Relaxed structures: SnGe3Si2N8

Biaxial strain was applied to SnGe3Si2N8 in the (001) plane. Positive strain is tensile. Indices refer to the conventional cell of the ordered crystal (Pm). The atoms and the rest of the lattice relaxed, so that the only stress is the imposed one.

SnGe3Si2N8 (Pm), +1% biaxial strain in the (001) plane, relaxed in PBEsol (VASP):
{"group": "Pm", "cell": {"a": 8.05, "b": 3.102, "c": 8.051, "beta": 119.89}, "sites": [["Ge", "1a", 0.5892, 0, 0.8285], ["Ge", "1b", 0.7788, 0.5, 0.6042], ["Ge", "1b", 0.839, 0.5, 0.2387], ["N", "1a", 0.2945, 0, 0.9933], ["N", "1a", 0.3266, 0, 0.6627], ["N", "1a", 0.7106, 0, 0.6826], ["N", "1a", 0.9832, 0, 0.2986], ["N", "1b", 0.0391, 0.5, 0.6843], ["N", "1b", 0.2979, 0.5, 0.3561], ["N", "1b", 0.6604, 0.5, 0.9756], ["N", "1b", 0.6825, 0.5, 0.3441], ["Si", "1a", 0.1672, 0, 0.749], ["Si", "1a", 0.2336, 0, 0.4163], ["Sn", "1b", 0.3974, 0.5, 0.166]]}

SnGe3Si2N8 (Pm), +2% biaxial strain in the (001) plane, relaxed in PBEsol (VASP):
{"group": "Pm", "cell": {"a": 8.024, "b": 3.133, "c": 8.036, "beta": 119.17}, "sites": [["Ge", "1a", 0.7615, 0, 0.5885], ["Ge", "1b", 0.1747, 0.5, 0.783], ["Ge", "1b", 0.5986, 0.5, 0.8373], ["N", "1a", 0.0288, 0, 0.7131], ["N", "1a", 0.3039, 0, 0.2996], ["N", "1a", 0.6645, 0, 0.3256], ["N", "1a", 0.6821, 0, 0.98], ["N", "1b", 0.3379, 0.5, 0.6836], ["N", "1b", 0.355, 0.5, 0.0419], ["N", "1b", 0.6856, 0.5, 0.6591], ["N", "1b", 0.9401, 0.5, 0.2915], ["Si", "1a", 0.4197, 0, 0.1692], ["Si", "1a", 0.8168, 0, 0.229], ["Sn", "1b", 0.2307, 0.5, 0.3987]]}

SnGe3Si2N8 (Pm), +3% biaxial strain in the (001) plane, relaxed in PBEsol (VASP):
{"group": "Pm", "cell": {"a": 7.998, "b": 3.164, "c": 8.006, "beta": 118.28}, "sites": [["Ge", "1a", 0.7625, 0, 0.588], ["Ge", "1b", 0.1747, 0.5, 0.787], ["Ge", "1b", 0.5968, 0.5, 0.8357], ["N", "1a", 0.0295, 0, 0.7158], ["N", "1a", 0.3065, 0, 0.3044], ["N", "1a", 0.6653, 0, 0.3248], ["N", "1a", 0.6796, 0, 0.977], ["N", "1b", 0.3372, 0.5, 0.6845], ["N", "1b", 0.3553, 0.5, 0.0445], ["N", "1b", 0.6865, 0.5, 0.6579], ["N", "1b", 0.9386, 0.5, 0.285], ["Si", "1a", 0.4214, 0, 0.1712], ["Si", "1a", 0.8164, 0, 0.2245], ["Sn", "1b", 0.2298, 0.5, 0.3997]]}

SnGe3Si2N8 (Pm), +3% biaxial strain in the (001) plane, other dimensions held, relaxed in PBEsol (VASP):
{"group": "Pm", "cell": {"a": 8.138, "b": 3.164, "c": 8.158, "beta": 119.5}, "sites": [["Ge", "1a", 0.7648, 0, 0.589], ["Ge", "1b", 0.178, 0.5, 0.7836], ["Ge", "1b", 0.5995, 0.5, 0.8348], ["N", "1a", 0.0318, 0, 0.711], ["N", "1a", 0.3061, 0, 0.3046], ["N", "1a", 0.6634, 0, 0.325], ["N", "1a", 0.6797, 0, 0.9783], ["N", "1b", 0.3388, 0.5, 0.6831], ["N", "1b", 0.352, 0.5, 0.0439], ["N", "1b", 0.6913, 0.5, 0.6618], ["N", "1b", 0.9367, 0.5, 0.2884], ["Si", "1a", 0.4179, 0, 0.172], ["Si", "1a", 0.8128, 0, 0.2265], ["Sn", "1b", 0.2274, 0.5, 0.3979]]}
